Computed properties of ZrIr2Pt (P4/mmm)

ZrIr2Pt was built from ZrIr2Ni (P4/mmm) by replacing Ni by Pt.

We optimised the atoms and lattice with plane-wave r2SCAN, keeping the symmetry. For comparison we relaxed it with the hybrid HSE06.

Computing times, on virtual CPUs of a shared Intel Xeon server
Method | k-points | One run
r2SCAN | 10×10×11 | 59 s on 1 CPU
r2SCAN+rVV10 | 10×10×11 | 37 s on 1 CPU
HSE06 | 8×8×9 | 62 s on 4 CPUs
HSE12s | 8×8×9 | 61 s on 4 CPUs
One run is the wall time to compute the 4-atom cell from scratch, at fixed geometry with those k-points, plus any analysis of its bands, orbitals and charges, which differs between methods.

The plasma energy is the unscreened one, from the bands' slopes on the Fermi surface, which was sampled on a fine grid of its own, and not on the k-mesh. It is not the plasmon's energy, which is shifted by transitions between bands. Among metals that have been measured, Drude fits to optical data mostly come within 10% of such values for simple and noble metals. They are up to about 40% lower for transition metals and their compounds, and lower still for strongly correlated ones. The mean over directions is a root mean square. Spin-orbit coupling can matter with Ir and Pt: in tests on metals with 5d elements, it lowered the plasma energy by 5% typically and 17% at most. The resistivity is only the part that phonons cause in a perfect, ordered crystal, by the Boltzmann equation with harmonic phonons and no thermal expansion. In tests, half of 74 compounds measured 1.1 to 2 times r2SCAN's value, or 1.2 to 2.1 times PBEsol's, in part from their defects. A quarter measured more, carbides often several times as much, and a few about a third less than was computed. Spin-orbit coupling is left out, and can matter with Ir or Pt: in tests with Ta, W, Re, Ir and Pt, leaving it out put the resistivity 4 to 36% low. The mean over directions is the inverse of the mean conductivity, and is near a polycrystal's value. HSE06 tends to make a metal's bands too wide and its moments too large, so a GGA is often nearer to measurement.

The crystal is tetragonal, P4/mmm (No. 123), with a = 3.998 Å, c = 3.919 Å. Its sites are Pt 1c (1/2, 1/2, 0); Zr 1a (0, 0, 0); Ir 2e (0, 1/2, 1/2).

Formation energy (eV/atom): r2SCAN gives −0.900, HSE06 gives −0.999
Volume per atom (Å³): r2SCAN gives 15.66, HSE06 gives 15.46
Resistivity from phonons at 300 K (mean over directions), in μΩ cm: r2SCAN gives 8.6
Drude plasma energy (mean over directions), in eV: r2SCAN gives 5.59

It has no band gap in r2SCAN, and the states at the Fermi level are mainly Ir d. It has none in HSE06 or HSE12s either.

At 0 K, r2SCAN finds no imaginary vibration in a supercell of 144 atoms.